Relaxed structures from a DFT study of S on N's site in BN (P63/mmc)

They can include metastable forms and reference structures, such as a clean host or a free molecule. Learned potentials proposed many of the starting structures, and made any amorphous part.

A periodic cell (B48N47S, net moment 1 μB), relaxed in HSE06:
96
Lattice="3.7508 -6.4965 6.5286 -7.5016 0 6.5286 -5.001 -8.662 0" pbc="T T T"
B -3.75 -9.383 1.588
N -6.253 -7.94 1.561
N -3.75 -7.94 1.57
B -5.001 -7.218 1.574
B -2.5 -7.22 1.607
N -5 -5.774 1.568
N -2.498 -5.776 1.592
B -3.75 -5.054 1.579
B -1.247 -5.055 1.626
N -3.75 -3.61 1.587
N -1.248 -3.611 1.595
B -2.499 -2.889 1.581
B 0.001 -2.887 1.61
N -2.501 -1.445 1.576
N 0 -1.444 1.577
B -1.25 -0.721 1.568
B -7.51 -10.114 4.749
N -4.995 -11.556 4.826
B -4.996 -10.12 4.805
B -2.484 -10.124 4.815
N -8.755 -9.38 4.785
N -6.255 -9.407 4.765
N -3.736 -9.41 4.799
N -1.242 -9.384 4.845
B -8.774 -7.936 4.789
B -1.222 -7.94 4.831
N -7.53 -7.206 4.784
N -2.467 -7.212 4.809
B -7.519 -5.76 4.826
B -2.483 -5.767 4.82
N -6.272 -5.027 4.802
N -3.73 -5.031 4.783
N -1.239 -5.048 4.84
B -6.263 -3.585 4.811
B -3.745 -3.591 4.761
B -1.243 -3.61 4.806
N -5.002 -2.879 4.799
N -2.494 -2.886 4.756
B -5.003 -1.438 4.827
B -3.746 -12.275 4.866
N -2.493 -11.558 4.853
B -6.346 -7.991 4.913
B -3.654 -7.993 4.934
N 0.014 -7.214 4.886
B 0.008 -5.771 4.884
B -5.001 -5.661 4.931
N 1.255 -5.051 4.912
S -5.01 -7.216 5.889
B -3.751 -13.714 8.107
N -3.752 -12.27 8.123
B -2.499 -11.55 8.133
N -10.002 -10.106 8.146
B -0.001 -7.219 8.132
N -0.002 -5.775 8.125
N -6.252 -12.271 8.156
B -7.501 -11.549 8.186
B -5.001 -11.547 8.164
N -7.502 -10.107 8.21
N -5.001 -10.103 8.241
N -2.499 -10.107 8.189
B -8.752 -9.385 8.186
B -1.249 -9.385 8.165
N -8.752 -7.942 8.196
N -1.25 -7.941 8.186
N -7.498 -5.777 8.238
N -2.503 -5.776 8.239
B -1.253 -5.054 8.164
N -6.251 -3.608 8.197
N -3.751 -3.608 8.211
B -5 -2.886 8.188
B -6.254 -9.383 8.299
B -3.746 -9.384 8.29
B -7.503 -7.223 8.295
B -2.498 -7.222 8.289
B -6.248 -5.049 8.295
B -3.753 -5.05 8.299
N -6.261 -7.947 8.411
N -3.739 -7.947 8.405
B -5 -7.219 8.372
N -5.001 -5.762 8.411
B -7.505 -14.435 11.421
N -8.75 -13.714 11.449
N -6.261 -13.709 11.375
B -8.747 -12.275 11.419
B -6.257 -12.266 11.398
N -7.502 -11.546 11.417
N -5.011 -11.539 11.39
B -7.497 -10.104 11.415
B -5.004 -10.097 11.418
N -6.25 -9.379 11.442
N -3.756 -9.371 11.404
B -6.242 -7.937 11.444
B -3.751 -7.931 11.434
N -2.499 -7.214 11.419
N -4.997 -7.212 11.472
B -4.999 -5.772 11.456

A periodic cell (B48N47S, charge -1), relaxed in HSE06:
96
Lattice="3.7508 -6.4965 6.5286 -7.5016 0 6.5286 -5.001 -8.662 0" pbc="T T T"
B -3.752 -9.381 1.579
N -6.255 -7.94 1.551
N -3.751 -7.94 1.552
B -5.002 -7.218 1.581
B -2.503 -7.221 1.601
N -5 -5.774 1.558
N -2.498 -5.776 1.581
B -3.75 -5.056 1.577
B -1.245 -5.057 1.618
N -3.748 -3.611 1.589
N -1.248 -3.611 1.591
B -2.499 -2.889 1.582
B 0.001 -2.884 1.607
N -2.501 -1.445 1.577
N -0.001 -1.442 1.567
B -1.251 -0.719 1.564
N -6.226 -9.398 4.748
N -4.983 -11.566 4.827
B -7.476 -10.11 4.771
B -4.985 -10.123 4.781
B -2.498 -10.108 4.81
N -8.732 -9.388 4.812
N -3.746 -9.397 4.766
N -1.243 -9.385 4.846
B -8.728 -7.939 4.802
B -1.246 -7.937 4.823
N -7.489 -7.211 4.764
N -2.487 -7.212 4.774
B -7.498 -5.774 4.805
B -2.478 -5.777 4.795
N -6.249 -5.06 4.782
N -3.725 -5.061 4.765
N -1.226 -5.056 4.839
B -6.238 -3.623 4.819
B -3.733 -3.623 4.781
B -1.231 -3.618 4.818
N -4.985 -2.895 4.823
N -2.481 -2.895 4.784
B -4.98 -1.451 4.848
B -3.736 -12.282 4.864
N -2.488 -11.555 4.855
B -6.219 -7.937 4.855
B -3.758 -7.935 4.864
N 0.011 -7.222 4.882
B -4.987 -5.796 4.872
B 0.017 -5.78 4.88
N 1.269 -5.062 4.908
S -4.994 -7.224 6.073
B -3.752 -13.714 8.108
N -3.752 -12.27 8.12
B -2.498 -11.551 8.138
N -10.004 -10.104 8.138
B 0 -7.219 8.142
N -0.004 -5.775 8.128
N -6.252 -12.271 8.162
B -7.503 -11.548 8.195
B -5.001 -11.545 8.166
N -7.506 -10.108 8.218
N -5.001 -10.102 8.239
N -2.495 -10.111 8.201
B -8.754 -9.384 8.185
B -1.247 -9.387 8.178
N -8.757 -7.942 8.192
N -1.244 -7.944 8.206
B -4.999 -7.22 8.201
N -7.497 -5.777 8.225
N -2.504 -5.777 8.243
B -1.255 -5.055 8.169
N -6.253 -3.602 8.198
N -3.751 -3.604 8.22
B -5.002 -2.884 8.188
B -6.258 -9.38 8.3
B -3.741 -9.382 8.3
B -7.503 -7.227 8.288
B -2.498 -7.227 8.302
B -6.245 -5.047 8.288
B -3.758 -5.048 8.3
N -6.273 -7.952 8.401
N -3.727 -7.954 8.411
N -5.002 -5.749 8.4
B -7.483 -14.442 11.425
N -8.734 -13.72 11.442
N -6.234 -13.717 11.385
B -8.741 -12.276 11.418
B -6.241 -12.272 11.401
N -7.493 -11.551 11.418
N -4.998 -11.547 11.388
B -7.496 -10.106 11.413
B -4.993 -10.108 11.416
N -6.243 -9.387 11.438
N -3.738 -9.392 11.408
B -6.239 -7.943 11.431
B -3.734 -7.947 11.426
N -2.481 -7.224 11.424
B -4.983 -5.784 11.444
N -4.985 -7.226 11.462

A periodic cell (B48N47S, charge +1), relaxed in DD-RSH-CAM:
96
Lattice="3.7508 -6.4965 6.5286 -7.5016 0 6.5286 -5.001 -8.662 0" pbc="T T T"
B -3.75 -9.385 1.612
N -6.251 -7.94 1.597
N -3.751 -7.94 1.612
B -5.001 -7.219 1.594
B -2.5 -7.218 1.628
N -5.001 -5.775 1.608
N -2.5 -5.775 1.619
B -3.751 -5.053 1.605
B -1.25 -5.053 1.636
N -3.751 -3.61 1.607
N -1.25 -3.61 1.61
B -2.5 -2.888 1.598
B 0.001 -2.888 1.621
N -2.501 -1.444 1.594
N 0.001 -1.444 1.604
B -1.25 -0.723 1.591
N -4.997 -11.551 4.832
B -7.53 -10.126 4.761
B -4.996 -10.125 4.824
B -2.458 -10.148 4.826
N -8.764 -9.382 4.785
N -6.275 -9.419 4.793
N -3.713 -9.431 4.825
N -1.23 -9.392 4.845
B -1.191 -7.951 4.835
B -8.806 -7.943 4.797
N -7.558 -7.217 4.808
N -2.439 -7.223 4.83
B -7.525 -5.759 4.838
B -2.479 -5.765 4.831
N -1.245 -5.05 4.84
N -6.279 -4.999 4.816
N -3.731 -5.01 4.801
B -6.274 -3.556 4.808
B -3.746 -3.57 4.767
B -1.247 -3.608 4.811
N -5.006 -2.872 4.792
N -2.499 -2.885 4.763
B -5.013 -1.433 4.817
B -3.742 -12.277 4.863
N -2.484 -11.571 4.856
B -6.43 -8.036 4.927
B -3.566 -8.045 4.944
N 0.028 -7.216 4.874
B 0.011 -5.774 4.873
B -5.006 -5.566 4.934
N 1.25 -5.05 4.896
S -5.002 -7.215 5.63
B -3.751 -13.715 8.129
N -3.752 -12.271 8.147
B 0 -7.218 8.14
N -0.001 -5.775 8.139
N -6.252 -12.271 8.163
B -7.501 -11.55 8.185
B -5.002 -11.55 8.172
B -2.501 -11.55 8.15
N -10.001 -10.106 8.163
N -7.501 -10.106 8.2
N -5.001 -10.105 8.223
N -2.501 -10.106 8.185
B -8.751 -9.385 8.188
B -1.25 -9.384 8.165
N -8.751 -7.94 8.197
N -1.251 -7.94 8.175
N -7.5 -5.776 8.223
N -2.502 -5.775 8.218
B -1.25 -5.052 8.168
N -6.251 -3.61 8.192
N -3.75 -3.61 8.199
B -5 -2.888 8.187
B -6.252 -9.386 8.264
B -3.75 -9.385 8.256
N -6.254 -7.942 8.339
N -3.748 -7.942 8.331
B -7.503 -7.219 8.263
B -2.498 -7.218 8.251
N -5.001 -5.772 8.339
B -6.251 -5.051 8.262
B -3.749 -5.051 8.263
B -5 -7.218 8.366
B -7.517 -14.437 11.407
N -8.755 -13.718 11.435
N -6.275 -13.712 11.373
B -8.739 -12.284 11.412
B -6.257 -12.271 11.395
N -7.496 -11.552 11.413
N -5.005 -11.544 11.388
B -7.485 -10.112 11.407
B -5.002 -10.096 11.405
N -6.244 -9.382 11.425
N -3.763 -9.359 11.389
B -6.232 -7.94 11.427
B -3.755 -7.922 11.415
N -4.997 -7.209 11.445
N -2.503 -7.213 11.4
B -5.003 -5.77 11.437

A periodic cell (B48N47S, net moment 1 μB), relaxed in DD-RSH-CAM:
96
Lattice="3.7508 -6.4965 6.5286 -7.5016 0 6.5286 -5.001 -8.662 0" pbc="T T T"
B -3.75 -9.383 1.596
N -6.253 -7.941 1.568
N -3.75 -7.941 1.577
B -5.001 -7.219 1.582
B -2.501 -7.219 1.614
N -5 -5.774 1.576
N -2.499 -5.776 1.601
B -3.75 -5.054 1.589
B -1.248 -5.055 1.632
N -3.75 -3.61 1.598
N -1.249 -3.611 1.603
B -2.499 -2.888 1.591
B 0.001 -2.886 1.616
N -2.501 -1.444 1.585
N 0 -1.444 1.586
B -1.25 -0.721 1.575
N -4.996 -11.556 4.83
B -7.512 -10.117 4.763
B -4.996 -10.121 4.811
B -2.48 -10.129 4.821
N -8.756 -9.38 4.795
N -6.259 -9.412 4.776
N -3.731 -9.417 4.806
N -1.241 -9.385 4.848
B -8.78 -7.936 4.798
B -1.216 -7.941 4.833
N -7.539 -7.205 4.793
N -2.458 -7.213 4.814
B -7.52 -5.759 4.83
B -2.483 -5.767 4.824
N -6.276 -5.019 4.808
N -3.728 -5.026 4.792
N -1.24 -5.049 4.841
B -6.266 -3.579 4.814
B -3.743 -3.588 4.773
B -1.243 -3.61 4.813
N -5.002 -2.879 4.806
N -2.495 -2.887 4.771
B -5.002 -1.438 4.829
B -3.745 -12.275 4.864
N -2.49 -11.562 4.856
B -6.361 -7.998 4.905
B -3.638 -8.002 4.924
N 0.019 -7.214 4.88
B 0.009 -5.772 4.878
B -5.003 -5.646 4.921
N 1.254 -5.05 4.902
S -5.008 -7.215 5.85
B -3.751 -13.715 8.116
N -3.752 -12.271 8.132
B -2.499 -11.551 8.14
B 0 -7.219 8.14
N -0.002 -5.775 8.134
N -6.252 -12.271 8.166
B -7.501 -11.549 8.193
B -5 -11.548 8.172
N -10.002 -10.106 8.154
N -7.502 -10.107 8.212
N -5.001 -10.104 8.237
N -2.499 -10.108 8.191
B -8.752 -9.385 8.191
B -1.249 -9.385 8.17
N -8.753 -7.942 8.198
N -1.249 -7.942 8.188
N -7.499 -5.777 8.233
N -2.503 -5.776 8.236
B -1.252 -5.053 8.171
N -6.251 -3.607 8.197
N -3.751 -3.608 8.213
B -5 -2.886 8.192
B -6.254 -9.384 8.288
B -3.746 -9.385 8.279
B -7.503 -7.222 8.283
B -5 -7.219 8.341
B -2.498 -7.222 8.277
B -6.249 -5.049 8.283
B -3.752 -5.05 8.287
N -6.261 -7.946 8.379
N -3.74 -7.947 8.373
N -5.001 -5.763 8.378
B -7.507 -14.435 11.416
N -8.751 -13.716 11.439
N -6.265 -13.709 11.379
B -8.745 -12.277 11.417
B -6.257 -12.266 11.398
N -7.501 -11.546 11.416
N -5.012 -11.538 11.39
B -7.496 -10.105 11.412
B -5.004 -10.096 11.412
N -6.25 -9.379 11.433
N -3.758 -9.367 11.399
B -6.239 -7.937 11.431
B -3.751 -7.928 11.422
N -2.498 -7.214 11.411
B -5 -5.77 11.442
N -4.996 -7.21 11.455

A periodic cell (B48N47S, charge -1), relaxed in DD-RSH-CAM:
96
Lattice="3.7508 -6.4965 6.5286 -7.5016 0 6.5286 -5.001 -8.662 0" pbc="T T T"
B -3.751 -9.381 1.595
N -6.255 -7.939 1.565
N -3.751 -7.942 1.568
B -5.001 -7.218 1.604
B -2.503 -7.221 1.612
N -4.999 -5.774 1.572
N -2.499 -5.776 1.596
B -3.75 -5.055 1.592
B -1.246 -5.057 1.625
N -3.749 -3.609 1.601
N -1.248 -3.611 1.603
B -2.498 -2.888 1.596
B 0.001 -2.884 1.617
N -2.499 -1.443 1.59
N -0.001 -1.442 1.584
B -1.25 -0.717 1.581
N -4.982 -11.565 4.829
B -7.478 -10.114 4.784
B -4.987 -10.121 4.798
B -2.494 -10.111 4.822
N -8.734 -9.389 4.814
N -6.232 -9.4 4.763
N -3.741 -9.404 4.783
N -1.239 -9.386 4.846
B -8.735 -7.939 4.808
B -1.239 -7.938 4.829
N -7.498 -7.211 4.774
N -2.477 -7.211 4.787
B -7.501 -5.773 4.811
B -2.476 -5.774 4.805
N -6.253 -5.056 4.786
N -3.724 -5.059 4.774
N -1.224 -5.055 4.837
B -6.242 -3.621 4.82
B -3.731 -3.622 4.79
B -1.23 -3.617 4.82
N -4.986 -2.896 4.82
N -2.482 -2.896 4.791
B -4.981 -1.452 4.844
B -3.735 -12.28 4.862
N -2.485 -11.556 4.853
B -6.237 -7.943 4.861
B -3.734 -7.948 4.873
N 0.016 -7.22 4.87
B -4.989 -5.78 4.875
B 0.02 -5.778 4.87
N 1.27 -5.059 4.893
S -4.987 -7.231 6.04
B -3.751 -13.714 8.122
N -3.751 -12.269 8.134
B -2.496 -11.55 8.145
B -5.003 -7.219 8.148
B 0.001 -7.218 8.149
N -0.003 -5.774 8.14
N -6.25 -12.272 8.172
B -7.502 -11.55 8.198
B -5 -11.543 8.171
N -10.003 -10.106 8.153
N -7.506 -10.11 8.221
N -5 -10.101 8.234
N -2.496 -10.11 8.201
B -8.753 -9.384 8.189
B -1.248 -9.384 8.175
N -8.757 -7.942 8.199
N -1.244 -7.941 8.204
N -7.499 -5.777 8.22
N -2.505 -5.778 8.235
B -1.257 -5.055 8.173
N -6.254 -3.605 8.201
N -3.751 -3.604 8.222
B -5.003 -2.887 8.19
B -6.259 -9.38 8.284
B -3.741 -9.378 8.278
B -7.501 -7.228 8.274
B -2.502 -7.229 8.28
B -6.243 -5.05 8.275
B -3.759 -5.049 8.286
N -6.272 -7.954 8.375
N -3.732 -7.951 8.38
N -5.001 -5.751 8.374
B -7.486 -14.444 11.412
N -8.735 -13.722 11.429
N -6.239 -13.718 11.382
B -8.74 -12.278 11.412
B -6.245 -12.273 11.396
N -7.494 -11.551 11.413
N -5.002 -11.548 11.383
B -7.493 -10.106 11.408
B -4.992 -10.108 11.403
N -6.241 -9.386 11.424
N -3.739 -9.389 11.394
B -6.237 -7.942 11.416
B -3.737 -7.946 11.412
N -4.985 -7.223 11.443
N -2.483 -7.226 11.41
B -4.985 -5.782 11.428
